Relaxed structures: Cs2HfCl4Br2

Films of Cs2HfCl4Br2 with (100) faces were cut to different thicknesses. Each has the bulk's composition, and bare surfaces. Indices refer to the conventional cell of the ordered crystal (C2/m). On the hexagonal axes of the simpler crystal in which Cl and Br aren't told apart, (100) is of the type {10-10}. The in-plane lattice was held at the bulk's, and all atoms relaxed.

The (100) surface of Cs2HfCl4Br2 (C2/m), 6.4 Å film, relaxed in HSE06:
9
Lattice="6.4109 0 0 0 7.5377 0 0 0 17.2914" pbc="T T F"
Br 1.479 3.769 6.525
Cs 1.624 0 6.819
Cl 4.995 1.99 7.604
Cl 4.995 5.548 7.604
Hf 6.355 3.769 8.646
Cl 1.303 1.99 9.687
Cl 1.303 5.548 9.687
Cs 4.675 0 10.472
Br 4.82 3.769 10.766

The (100) surface of Cs2HfCl4Br2 (C2/m), 6.4 Å film, relaxed in PBEsol:
9
Lattice="6.1224 0 0 0 7.3268 0 0 0 17.2914" pbc="T T F"
Br 1.475 3.663 6.546
Cs 1.582 0 6.847
Cl 4.719 1.895 7.602
Cl 4.719 5.432 7.602
Hf 6.069 3.663 8.646
Cl 1.296 1.895 9.689
Cl 1.296 5.432 9.689
Cs 4.433 0 10.444
Br 4.54 3.663 10.746

The (100) surface of Cs2HfCl4Br2 (C2/m), 6.4 Å film, relaxed in r2SCAN:
9
Lattice="6.1885 0 0 0 7.432 0 0 0 17.2914" pbc="T T F"
Br 1.471 3.716 6.523
Cs 1.641 0 6.799
Cl 4.773 1.937 7.605
Cl 4.773 5.495 7.605
Hf 6.134 3.716 8.646
Cl 1.307 1.937 9.687
Cl 1.307 5.495 9.687
Cs 4.439 0 10.492
Br 4.608 3.716 10.769

The (100) surface of Cs2HfCl4Br2 (C2/m), 19.1 Å film, relaxed in HSE06:
27
Lattice="6.4109 0 0 0 7.5377 0 0 0 30.0364" pbc="T T F"
Br 1.411 3.769 6.306
Cs 1.742 0 6.74
Cl 4.962 1.958 7.465
Cl 4.962 5.579 7.465
Hf 6.301 3.769 8.42
Cl 1.29 2.047 9.517
Cl 1.29 5.491 9.517
Br 4.785 3.769 10.588
Cs 4.773 0 10.681
Cs 1.488 3.769 12.843
Br 1.417 0 12.877
Cl 4.921 1.753 13.997
Cl 4.921 5.785 13.997
Hf 6.298 0 15.018
Cl 1.265 1.753 16.039
Cl 1.265 5.785 16.039
Br 4.769 0 17.16
Cs 4.698 3.769 17.193
Cs 1.413 0 19.355
Br 1.401 3.769 19.449
Cl 4.895 2.047 20.52
Cl 4.895 5.491 20.52
Hf 6.296 3.769 21.617
Cl 1.224 1.958 22.572
Cl 1.224 5.579 22.572
Cs 4.444 0 23.297
Br 4.774 3.769 23.73

The (100) surface of Cs2HfCl4Br2 (C2/m), 19.1 Å film, relaxed in PBEsol:
27
Lattice="6.1224 0 0 0 7.3268 0 0 0 30.0364" pbc="T T F"
Br 1.421 3.663 6.483
Cs 1.632 0 6.903
Cl 4.7 1.865 7.633
Cl 4.7 5.462 7.633
Hf 6.039 3.663 8.586
Cl 1.307 1.949 9.675
Cl 1.307 5.378 9.675
Br 4.538 3.663 10.738
Cs 4.518 0 10.764
Br 1.396 0 12.885
Cs 1.446 3.663 12.919
Cl 4.638 1.744 14.007
Cl 4.638 5.583 14.007
Hf 6.015 0 15.018
Cl 1.269 1.744 16.029
Cl 1.269 5.583 16.029
Cs 4.461 3.663 17.117
Br 4.511 0 17.151
Cs 1.389 0 19.272
Br 1.369 3.663 19.299
Cl 4.6 1.949 20.362
Cl 4.6 5.378 20.362
Hf 5.99 3.663 21.45
Cl 1.207 1.865 22.403
Cl 1.207 5.462 22.403
Cs 4.275 0 23.134
Br 4.486 3.663 23.554

The (100) surface of Cs2HfCl4Br2 (C2/m), 19.1 Å film, relaxed in r2SCAN:
27
Lattice="6.1885 0 0 0 7.432 0 0 0 30.0364" pbc="T T F"
Br 1.42 3.716 6.359
Cs 1.678 0 6.748
Cl 4.756 1.913 7.536
Cl 4.756 5.519 7.536
Hf 6.113 3.716 8.49
Cl 1.325 1.987 9.569
Cl 1.325 5.445 9.569
Cs 4.523 0 10.691
Br 4.618 3.716 10.666
Br 1.386 0 12.859
Cs 1.508 3.716 12.892
Cl 4.69 1.754 14.011
Cl 4.69 5.678 14.011
Hf 6.08 0 15.018
Cl 1.281 1.754 16.026
Cl 1.281 5.678 16.026
Cs 4.463 3.716 17.144
Br 4.585 0 17.177
Cs 1.448 0 19.346
Br 1.353 3.716 19.37
Cl 4.646 1.987 20.467
Cl 4.646 5.445 20.467
Hf 6.046 3.716 21.546
Cl 1.216 1.913 22.501
Cl 1.216 5.519 22.501
Cs 4.293 0 23.288
Br 4.551 3.716 23.677
